Relaxed structures: CsFeCl4

One point defect at a time was put into CsFeCl4: Fe vacancy; Cl interstitial; Li interstitial. The perfect cell has 24 atoms. Its lattice was held, and the atoms relaxed.

CsFeCl4 (Pnma), spin-polarized, relaxed in r2SCAN:
{"group": "Pnma", "cell": {"a": 11.785, "b": 7.087, "c": 9.588}, "sites": [["Cl", "4c", 0.1046, 0.75, 0.3923], ["Cl", "4c", 0.2019, 0.25, 0.5433], ["Cl", "8d", 0.0861, 0.5001, 0.8339], ["Cs", "4c", 0.1822, 0.25, 0.1609], ["Fe", "4c", 0.0658, 0.25, 0.6994]]}

CsFeCl4 (Pnma), spin-polarized, relaxed in PBEsol:
{"group": "Pnma", "cell": {"a": 11.612, "b": 7.006, "c": 9.481}, "sites": [["Cl", "4c", 0.1037, 0.75, 0.3946], ["Cl", "4c", 0.2048, 0.25, 0.5439], ["Cl", "8d", 0.0862, 0.5014, 0.8345], ["Cs", "4c", 0.1824, 0.25, 0.1611], ["Fe", "4c", 0.0669, 0.25, 0.6993]]}

A neutral Fe vacancy in CsFeCl4 (Pnma), 24-atom cell, spin-polarized, relaxed in r2SCAN:
23
Lattice="0 7.0874 0 0 0 9.5884 11.7846 0 0" pbc="T T T"
Cl 4.018 5.316 0.294
Cs 2.023 1.772 1.072
Cl 10.635 0.019 1.754
Cl 10.635 3.525 1.754
Cl 7.333 5.316 1.77
Fe 5.167 5.316 2.146
Fe 11.093 5.316 2.968
Cl 4.678 0.038 3.317
Cs 7.912 1.772 3.309
Cl 4.678 3.506 3.317
Cl 1.448 5.316 3.418
Cl 9.831 5.316 4.758
Cl 1.906 1.772 4.864
Cl 11.735 1.772 5.231
Cs 3.61 5.316 6.342
Cl 7.005 3.552 6.351
Cl 7.005 7.079 6.351
Fe 6.48 1.772 7.538
Cl 4.314 1.772 7.882
Cl 0.937 4 8.091
Cl 0.937 6.631 8.091
Cs 9.525 5.316 8.392
Cl 7.712 1.772 9.356

A neutral Fe vacancy in CsFeCl4 (Pnma), 24-atom cell, spin-polarized, relaxed in PBEsol:
23
Lattice="0 7.0064 0 0 0 9.4814 11.6124 0 0" pbc="T T T"
Cl 3.904 5.255 0.313
Cs 1.961 1.752 1.016
Cl 10.458 0.026 1.737
Cl 10.458 3.477 1.737
Cl 7.207 5.255 1.746
Fe 5.062 5.255 2.138
Fe 10.918 5.255 2.943
Cl 4.59 0.046 3.304
Cs 7.759 1.752 3.253
Cl 4.59 3.457 3.304
Cl 1.426 5.255 3.387
Cl 1.958 1.752 4.7
Cl 9.677 5.255 4.724
Cl 0.035 1.752 5.22
Cl 6.92 3.519 6.261
Cs 3.553 5.255 6.282
Cl 6.92 6.99 6.261
Fe 6.408 1.752 7.441
Cl 4.262 1.752 7.803
Cl 0.924 3.961 8.018
Cl 0.924 6.548 8.018
Cs 9.394 5.255 8.316
Cl 7.642 1.752 9.236

A neutral Cl interstitial in CsFeCl4 (Pnma), 24-atom cell, spin-polarized, relaxed in r2SCAN:
25
Lattice="0 7.0874 0 0 0 9.5884 11.7846 0 0" pbc="T T T"
Cl 3.285 5.316 0.844
Cs 2.067 1.772 1.612
Fe 5.283 5.316 1.785
Cl 10.771 3.555 1.881
Cl 10.771 7.076 1.881
Cl 7.343 5.316 2.577
Cl 4.81 0.046 2.989
Cl 4.81 3.498 2.989
Fe 11.146 5.316 3.168
Cs 8.019 1.772 3.432
Cl 1.417 5.316 3.897
Cl 9.739 5.316 4.838
Cl 2.369 1.772 5.319
Cl 10.558 1.772 6.007
Cl 6.946 0.02 6.404
Cl 6.946 3.524 6.404
Cs 3.798 5.316 6.556
Fe 0.79 1.772 6.845
Fe 6.634 1.772 7.713
Cl 1.025 3.547 8.143
Cl 1.025 7.084 8.143
Cs 9.594 5.316 8.417
Cl 4.58 1.772 8.483
Cl 8.151 1.772 9.312
Cl 6.155 5.316 9.331

A neutral Cl interstitial in CsFeCl4 (Pnma), 24-atom cell, spin-polarized, relaxed in PBEsol:
25
Lattice="0 7.0064 0 0 0 9.4814 11.6124 0 0" pbc="T T T"
Cl 3.233 5.255 0.848
Cs 2.033 1.752 1.597
Fe 5.206 5.255 1.766
Cl 10.6 3.505 1.855
Cl 10.6 7.004 1.855
Cl 7.242 5.255 2.527
Cl 4.74 0.057 2.958
Cl 4.74 3.446 2.958
Fe 10.978 5.255 3.129
Cs 7.889 1.752 3.396
Cl 1.411 5.255 3.833
Cl 9.589 5.255 4.791
Cl 2.36 1.752 5.271
Cl 10.414 1.752 5.928
Cl 6.844 0.009 6.324
Cl 6.844 3.495 6.324
Cs 3.733 5.255 6.506
Fe 0.79 1.752 6.78
Fe 6.541 1.752 7.619
Cl 1.013 3.514 8.071
Cl 1.013 6.996 8.071
Cs 9.441 5.255 8.335
Cl 4.507 1.752 8.384
Cl 8.052 1.752 9.197
Cl 6.056 5.255 9.21

A neutral Li interstitial in CsFeCl4 (Pnma), 24-atom cell, spin-polarized, relaxed in r2SCAN:
25
Lattice="0 7.0874 0 0 0 9.5884 11.7846 0 0" pbc="T T T"
Li 6.162 0.231 0.581
Cl 3.133 5.052 0.572
Cl 6.759 5.005 0.654
Cl 10.71 3.621 1.51
Cs 2.085 1.827 1.655
Cl 10.794 0.065 1.884
Fe 4.872 5.084 1.925
Cl 5.091 0.141 2.689
Fe 11.038 5.253 2.968
Cs 8.095 2.036 3.479
Cl 4.865 3.593 3.542
Cl 1.243 5.05 3.86
Cl 9.45 5.132 4.482
Cl 2.342 1.476 5.254
Cl 10.506 1.451 5.948
Cl 6.956 0.014 6.188
Cs 3.768 5.398 6.535
Cl 6.881 3.637 6.655
Fe 0.751 1.648 6.76
Fe 6.667 1.676 7.619
Cl 0.935 3.563 7.821
Cs 9.645 5.435 8.081
Cl 1.023 0.035 8.239
Cl 4.668 1.325 8.668
Cl 8.072 1.353 9.393

A neutral Li interstitial in CsFeCl4 (Pnma), 24-atom cell, spin-polarized, relaxed in PBEsol:
25
Lattice="0 7.0064 0 0 0 9.4814 11.6124 0 0" pbc="T T T"
Cl 3.182 4.933 0.502
Li 6.052 0.246 0.562
Cl 6.732 4.971 0.679
Cl 10.493 3.578 1.462
Cs 1.977 1.865 1.672
Cl 10.597 0.077 1.873
Fe 4.852 5.031 1.892
Cl 4.981 0.141 2.661
Fe 10.874 5.18 2.924
Cs 8.039 2.015 3.476
Cl 4.828 3.551 3.486
Cl 1.28 4.952 3.713
Cl 9.36 5.028 4.494
Cl 2.262 1.423 5.177
Cl 10.3 1.394 5.981
Cl 6.832 0.017 6.11
Cs 3.636 5.353 6.399
Cl 6.755 3.602 6.59
Fe 0.728 1.62 6.723
Fe 6.55 1.656 7.533
Cl 0.927 3.545 7.739
Cs 9.562 5.418 7.994
Cl 1.053 0.042 8.215
Cl 4.571 1.304 8.528
Cl 7.948 1.372 9.27
